Crystal record: KNaCu2TeSe (P-3m1)

KNaCu2TeSe was modelled from KNaCu2Te2 (P-3m1) by making a 2 + 2 superlattice of Te and Se (0001) planes (on the ordered crystal's own axes).

Method
The geometry is from PBEsol (VASP, 500 eV cutoff) under symmetry constraints. Single-point runs followed with TASK (GPAW). Values from the hybrid HSE06 (VASP) and the machine-learned potential PET-OMAD-S follow a separate relaxation.

Computing times, on virtual CPUs of a shared Intel Xeon server
Method | k-points | One run
PBEsol (VASP) | 7×7×2 | not given
TASK (GPAW) | 7×7×2 | 4.2 min on 4 CPUs
HSE06 (VASP) | 4×4×1 | not given
PET-OMAD-S | n/a | under 1 s on 1 CPU
One run is the wall time to compute the 12-atom cell from scratch, at fixed geometry with those k-points, plus any analysis of its bands, orbitals and charges, which differs between methods. Semilocal runs correct the energies, forces and stresses of HSE06 (VASP) for a coarse k-mesh, and a single run's time leaves them out.

Spin-orbit coupling is left out of the properties listed below, though the crystal holds Te. TASK is a meta-GGA for band gaps, whose exchange depends strongly on the kinetic energy density, with LDA correlation. The HSE06 k-mesh is coarse, which can put its gap about 0.1 eV off.

Structure
The crystal is trigonal (P-3m1). Its primitive cell in POSCAR format:
KNaCu2TeSe
1.0
4.2579 0 0
-2.1289 3.6874 0
0 0 18.0959
Na K Cu Se Te
2 2 4 2 2
Direct
0 0 0.2618
0 0 0.7382
0 0 0
0 0 0.5
0.3333 0.6667 0.145
0.3333 0.6667 0.6336
0.6667 0.3333 0.3664
0.6667 0.3333 0.855
0.3333 0.6667 0.3699
0.6667 0.3333 0.6301
0.3333 0.6667 0.8599
0.6667 0.3333 0.1401

Properties
Band gap (eV): PBEsol gives 0.00, HSE06 gives 0.88, TASK gives 0.75
Formation energy (eV/atom): PBEsol gives −0.548, HSE06 gives −0.747, PET-OMAD-S gives −0.538
Volume per atom (Å³): PBEsol gives 23.68, HSE06 gives 24.49, PET-OMAD-S gives 23.62
Bulk modulus (GPa): PBEsol gives 38, PET-OMAD-S gives 36
Harmonic-mean electron mass (m_e): HSE06 gives 0.164, TASK gives 0.182
Harmonic-mean hole mass (m_e): HSE06 gives 0.25, TASK gives 0.26
Shear modulus (GPa): PBEsol gives 21, PET-OMAD-S gives 21

It has no band gap in PBEsol.

Stability
At 0 K, PBEsol finds no imaginary vibration at the zone centre.